Relaxed structures: ScAl3C3

In ScAl3C3, every Al atom was replaced by Ga, In or Tl. Each began in the structure of ScAl3C3, and the atoms and the lattice relaxed within its symmetry.

ScGa3C3 (P63/mmc), held on the lattice of ScAl3C3, relaxed in PBE:
{"group": "P6_3/mmc", "cell": {"a": 3.361, "c": 16.781}, "sites": [["C", "2c", "1/3", "2/3", 0.25], ["C", "4f", "1/3", "2/3", 0.5816], ["Ga", "2d", "1/3", "2/3", 0.75], ["Ga", "4f", "1/3", "2/3", 0.1247], ["Sc", "2a", 0, 0, 0]]}
